Relaxed structures: NbNi2In

In NbNi2In, every In atom was replaced by Mg, Zn or Ga. Each began in the structure of NbNi2In, and the atoms and the lattice relaxed within its symmetry.

NbNi2In (P4/mmm), relaxed in r2SCAN (our DFT code):
{"group": "P4/mmm", "cell": {"a": 3.151, "c": 6.071}, "sites": [["In", "1d", 0.5, 0.5, 0.5], ["Nb", "1c", 0.5, 0.5, 0], ["Ni", "2g", 0, 0, 0.2164]]}

NbNi2In (P4/mmm), relaxed in LDA (GPAW):
{"group": "P4/mmm", "cell": {"a": 3.102, "c": 5.945}, "sites": [["In", "1d", 0.5, 0.5, 0.5], ["Nb", "1c", 0.5, 0.5, 0], ["Ni", "2g", 0, 0, 0.2195]]}

NbNi2In (P4/mmm), relaxed in OFR2 (VASP):
{"group": "P4/mmm", "cell": {"a": 3.137, "c": 6.033}, "sites": [["In", "1d", 0.5, 0.5, 0.5], ["Nb", "1c", 0.5, 0.5, 0], ["Ni", "2g", 0, 0, 0.2175]]}

NbNi2In (P4/mmm), relaxed in SCAN (VASP):
{"group": "P4/mmm", "cell": {"a": 3.152, "c": 6.045}, "sites": [["In", "1d", 0.5, 0.5, 0.5], ["Nb", "1c", 0.5, 0.5, 0], ["Ni", "2g", 0, 0, 0.2154]]}

NbNi2In (P4/mmm), relaxed in vdW-DF-cx (SIESTA):
{"group": "P4/mmm", "cell": {"a": 3.147, "c": 6.049}, "sites": [["In", "1d", 0.5, 0.5, 0.5], ["Nb", "1c", 0.5, 0.5, 0], ["Ni", "2g", 0, 0, 0.2164]]}

NbNi2Mg (P4/mmm), unstable to distortion according to a learned potential, relaxed in r2SCAN (our DFT code):
{"group": "P4/mmm", "cell": {"a": 3.098, "c": 6.21}, "sites": [["Mg", "1d", 0.5, 0.5, 0.5], ["Nb", "1c", 0.5, 0.5, 0], ["Ni", "2g", 0, 0, 0.2114]]}

NbNi2Mg (P4/mmm), unstable to distortion according to a learned potential, relaxed in PBEsol (our DFT code):
{"group": "P4/mmm", "cell": {"a": 3.084, "c": 6.171}, "sites": [["Mg", "1d", 0.5, 0.5, 0.5], ["Nb", "1c", 0.5, 0.5, 0], ["Ni", "2g", 0, 0, 0.2124]]}

NbNi2Mg (P4/mmm), unstable to distortion according to a learned potential, relaxed in LDA (GPAW):
{"group": "P4/mmm", "cell": {"a": 3.044, "c": 6.103}, "sites": [["Mg", "1d", 0.5, 0.5, 0.5], ["Nb", "1c", 0.5, 0.5, 0], ["Ni", "2g", 0, 0, 0.215]]}

NbNi2Mg (P4/mmm), unstable to distortion according to a learned potential, relaxed in OFR2 (VASP):
{"group": "P4/mmm", "cell": {"a": 3.082, "c": 6.156}, "sites": [["Mg", "1d", 0.5, 0.5, 0.5], ["Nb", "1c", 0.5, 0.5, 0], ["Ni", "2g", 0, 0, 0.2135]]}

NbNi2Mg (P4/mmm), unstable to distortion according to a learned potential, relaxed in SCAN (VASP):
{"group": "P4/mmm", "cell": {"a": 3.092, "c": 6.168}, "sites": [["Mg", "1d", 0.5, 0.5, 0.5], ["Nb", "1c", 0.5, 0.5, 0], ["Ni", "2g", 0, 0, 0.2139]]}

NbNi2Mg (P4/mmm), unstable to distortion according to a learned potential, relaxed in vdW-DF-cx (SIESTA):
{"group": "P4/mmm", "cell": {"a": 3.085, "c": 6.194}, "sites": [["Mg", "1d", 0.5, 0.5, 0.5], ["Nb", "1c", 0.5, 0.5, 0], ["Ni", "2g", 0, 0, 0.2146]]}

NbNi2Zn (P4/mmm), relaxed in r2SCAN (our DFT code):
{"group": "P4/mmm", "cell": {"a": 2.741, "c": 6.824}, "sites": [["Nb", "1c", 0.5, 0.5, 0], ["Ni", "2g", 0, 0, 0.2719], ["Zn", "1d", 0.5, 0.5, 0.5]]}

NbNi2Zn (P4/mmm), relaxed in LDA (GPAW):
{"group": "P4/mmm", "cell": {"a": 2.698, "c": 6.712}, "sites": [["Nb", "1c", 0.5, 0.5, 0], ["Ni", "2g", 0, 0, 0.2716], ["Zn", "1d", 0.5, 0.5, 0.5]]}

NbNi2Zn (P4/mmm), relaxed in OFR2 (VASP):
{"group": "P4/mmm", "cell": {"a": 2.729, "c": 6.812}, "sites": [["Nb", "1c", 0.5, 0.5, 0], ["Ni", "2g", 0, 0, 0.2705], ["Zn", "1d", 0.5, 0.5, 0.5]]}

NbNi2Zn (P4/mmm), relaxed in SCAN (VASP):
{"group": "P4/mmm", "cell": {"a": 2.748, "c": 6.747}, "sites": [["Nb", "1c", 0.5, 0.5, 0], ["Ni", "2g", 0, 0, 0.2735], ["Zn", "1d", 0.5, 0.5, 0.5]]}

NbNi2Zn (P4/mmm), relaxed in vdW-DF-cx (SIESTA):
{"group": "P4/mmm", "cell": {"a": 2.738, "c": 6.803}, "sites": [["Nb", "1c", 0.5, 0.5, 0], ["Ni", "2g", 0, 0, 0.2699], ["Zn", "1d", 0.5, 0.5, 0.5]]}

NbNi2Ga (P4/mmm), relaxed in r2SCAN (our DFT code):
{"group": "P4/mmm", "cell": {"a": 2.79, "c": 6.653}, "sites": [["Ga", "1d", 0.5, 0.5, 0.5], ["Nb", "1c", 0.5, 0.5, 0], ["Ni", "2g", 0, 0, 0.2796]]}

NbNi2Ga (P4/mmm), relaxed in LDA (GPAW):
{"group": "P4/mmm", "cell": {"a": 2.753, "c": 6.569}, "sites": [["Ga", "1d", 0.5, 0.5, 0.5], ["Nb", "1c", 0.5, 0.5, 0], ["Ni", "2g", 0, 0, 0.2769]]}

NbNi2Ga (P4/mmm), relaxed in OFR2 (VASP):
{"group": "P4/mmm", "cell": {"a": 2.778, "c": 6.624}, "sites": [["Ga", "1d", 0.5, 0.5, 0.5], ["Nb", "1c", 0.5, 0.5, 0], ["Ni", "2g", 0, 0, 0.2788]]}

NbNi2Ga (P4/mmm), relaxed in SCAN (VASP):
{"group": "P4/mmm", "cell": {"a": 2.785, "c": 6.611}, "sites": [["Ga", "1d", 0.5, 0.5, 0.5], ["Nb", "1c", 0.5, 0.5, 0], ["Ni", "2g", 0, 0, 0.2816]]}

NbNi2Ga (P4/mmm), relaxed in vdW-DF-cx (SIESTA):
{"group": "P4/mmm", "cell": {"a": 2.791, "c": 6.678}, "sites": [["Ga", "1d", 0.5, 0.5, 0.5], ["Nb", "1c", 0.5, 0.5, 0], ["Ni", "2g", 0, 0, 0.2747]]}

NbNi2Mg (P4/mmm), held on the lattice of NbNi2In, relaxed in r2SCAN (our DFT code):
{"group": "P4/mmm", "cell": {"a": 3.151, "c": 6.071}, "sites": [["Mg", "1d", 0.5, 0.5, 0.5], ["Nb", "1c", 0.5, 0.5, 0], ["Ni", "2g", 0, 0, 0.211]]}

NbNi2Mg (P4/mmm), held on the lattice of NbNi2In, relaxed in PBEsol (our DFT code):
{"group": "P4/mmm", "cell": {"a": 3.135, "c": 6.025}, "sites": [["Mg", "1d", 0.5, 0.5, 0.5], ["Nb", "1c", 0.5, 0.5, 0], ["Ni", "2g", 0, 0, 0.2116]]}

NbNi2Mg (P4/mmm), held on the lattice of NbNi2In, relaxed in LDA (GPAW):
{"group": "P4/mmm", "cell": {"a": 3.102, "c": 5.944}, "sites": [["Mg", "1d", 0.5, 0.5, 0.5], ["Nb", "1c", 0.5, 0.5, 0], ["Ni", "2g", 0, 0, 0.2129]]}

NbNi2Mg (P4/mmm), held on the lattice of NbNi2In, relaxed in OFR2 (VASP):
{"group": "P4/mmm", "cell": {"a": 3.137, "c": 6.033}, "sites": [["Mg", "1d", 0.5, 0.5, 0.5], ["Nb", "1c", 0.5, 0.5, 0], ["Ni", "2g", 0, 0, 0.212]]}

NbNi2Mg (P4/mmm), held on the lattice of NbNi2In, relaxed in SCAN (VASP):
{"group": "P4/mmm", "cell": {"a": 3.152, "c": 6.046}, "sites": [["Mg", "1d", 0.5, 0.5, 0.5], ["Nb", "1c", 0.5, 0.5, 0], ["Ni", "2g", 0, 0, 0.2125]]}

NbNi2Mg (P4/mmm), held on the lattice of NbNi2In, relaxed in vdW-DF-cx (SIESTA):
{"group": "P4/mmm", "cell": {"a": 3.147, "c": 6.049}, "sites": [["Mg", "1d", 0.5, 0.5, 0.5], ["Nb", "1c", 0.5, 0.5, 0], ["Ni", "2g", 0, 0, 0.2122]]}
